Relaxed structures: TaSiC2

In TaSiC2, one Si atom in 8 was replaced by In or Bi. All runs used one cell of 32 atoms, in which the atoms and the lattice relaxed.

In substituting for Si in TaSiC2 (P63mc), 1 in 8, relaxed in PBEsol (VASP):
{"group": "P3m1", "cell": {"a": 6.474, "c": 11.021}, "sites": [["C", "1a", 0, 0, 0.5154], ["C", "1a", 0, 0, 0.9885], ["C", "1b", "1/3", "2/3", 0.2587], ["C", "1c", "2/3", "1/3", 0.7608], ["C", "3d", 0.0021, 0.5011, 0.9871], ["C", "3d", 0.167, 0.3339, 0.7627], ["C", "3d", 0.3644, 0.1822, 0.2515], ["C", "3d", 0.5017, 0.0033, 0.4846], ["In", "1a", 0, 0, 0.3134], ["Si", "1a", 0, 0, 0.8139], ["Si", "3d", 0.5001, 0.0001, 0.8114], ["Si", "3d", 0.5022, 0.0044, 0.3085], ["Ta", "1b", "1/3", "2/3", 0.065], ["Ta", "1c", "2/3", "1/3", 0.5635], ["Ta", "3d", 0.1717, 0.3434, 0.5681], ["Ta", "3d", 0.3366, 0.1683, 0.0639]]}

Bi substituting for Si in TaSiC2 (P63mc), 1 in 8, relaxed in PBEsol (VASP):
{"group": "P3m1", "cell": {"a": 6.451, "c": 11.235}, "sites": [["Bi", "1a", 0, 0, 0.3233], ["C", "1a", 0, 0, 0.5417], ["C", "1a", 0, 0, 0.9787], ["C", "1b", "1/3", "2/3", 0.257], ["C", "1c", "2/3", "1/3", 0.7604], ["C", "3d", 0.0009, 0.5004, 0.9856], ["C", "3d", 0.1684, 0.3369, 0.7637], ["C", "3d", 0.3715, 0.1857, 0.2464], ["C", "3d", 0.5028, 0.0057, 0.4819], ["Si", "1a", 0, 0, 0.8096], ["Si", "3d", 0.5003, 0.0006, 0.8116], ["Si", "3d", 0.5008, 0.0015, 0.309], ["Ta", "1b", "1/3", "2/3", 0.0632], ["Ta", "1c", "2/3", "1/3", 0.5626], ["Ta", "3d", 0.1761, 0.3521, 0.5735], ["Ta", "3d", 0.331, 0.1655, 0.0602]]}
